MgZnCdS2Se (Cc)

MgZnCdS2Se was derived from Mg2CdS2Se (Cmc21) by replacing 50% of the Mg by Zn in an ordered pattern.

Structure relaxed by r2SCAN in the program VASP. Relaxed separately: the hybrid HSE06 (VASP) and PBEsol (VASP).

Computing times, on virtual CPUs of a shared Intel Xeon server
Method | k-points | One run
r2SCAN (VASP) | 4×4×4 | 3.3 min on 4 CPUs
PBEsol (VASP) | 4×4×4 | 3.1 min on 1 CPU
SCAN (VASP) | 4×4×4 | 10 min on 2 CPUs
mTASK (VASP) | 4×4×4 | 7.3 min on 2 CPUs
HSE06 (VASP) | 2×2×2 | 6 min on 2 CPUs
SCAN0 (VASP) | 2×2×2 | 2.2 min on 4 CPUs
One run is the wall time to compute the 12-atom cell from scratch, at fixed geometry with those k-points, plus any analysis of its bands, orbitals and charges, which differs between methods. Semilocal runs correct the energies, forces and stresses of HSE06 (VASP) for a coarse k-mesh, and a single run's time leaves them out.

The formation energy's elemental references include the S8 molecule. Optical values are for the mean permittivity over polarisations, from direct transitions, broadened by 0.1 eV or more, and lack excitons, local fields and phonons. They have a k-mesh of their own (6×6×6), which can leave them a few per cent off. For HSE06 they come from its own bands, often on a coarser mesh. The onset of absorption is not the band gap. In tests on known crystals, it was typically 23% too low in PBEsol and 8% too low in r2SCAN, but 9% too high with the hybrid HSE06. In tests on transparent crystals, the index at 589 nm was typically 11% too high in PBEsol and 6% too high in r2SCAN, and 3 or 4% off with the hybrid HSE06. The HSE06 k-mesh is coarse, which can put its gap about 0.1 eV off.

data_MgZnCdS2Se
_symmetry_space_group_name_H-M 'Cc'
_symmetry_Int_Tables_number 9
_cell_length_a 12.239
_cell_length_b 7.006
_cell_length_c 6.562
_cell_angle_alpha 90
_cell_angle_beta 90.09
_cell_angle_gamma 90
loop_
_atom_site_label
_atom_site_fract_x
_atom_site_fract_y
_atom_site_fract_z
Zn1 0.3259 0.6559 0.499
Mg1 0.1759 0.1619 0.5006
S1 0.3256 0.3499 0.3573
S2 0.1789 0.1657 0.8733
Se1 0.4952 0.1863 0.8875
Cd1 0.4985 0.1818 0.4824

At 0 K, the machine-learned potential PET-MAD-S 1.6 finds no imaginary vibration in a supercell of 24 atoms. Its r2SCAN energy of mixing from Mg2CdS2Se and Zn2CdS2Se in the Cmc21 structure is +4 meV/atom.

Property | r2SCAN | HSE06 | PBEsol
Band gap (eV) | 2.49 | 3.00 | 1.86
Formation energy (eV/atom) | −1.103 | −1.056 | −0.903
Volume per atom (Å³) | 23.44 | 23.63 | 23.11
Onset of strong absorption (10 per μm), in eV | 3.89 | 4.40 | 3.41
Reflectance at 589 nm (%) | 17.6 | 15.1 | 22.8

In r2SCAN the gap is direct; the valence edge is mainly S p and Se p. mTASK in the program VASP disagrees on the band gap, giving 4.03 eV. SCAN0 typically makes a semiconductor's gap 0.7 eV too wide. The hybrid SCAN0 in the program VASP disagrees on the band gap, giving 3.97 eV.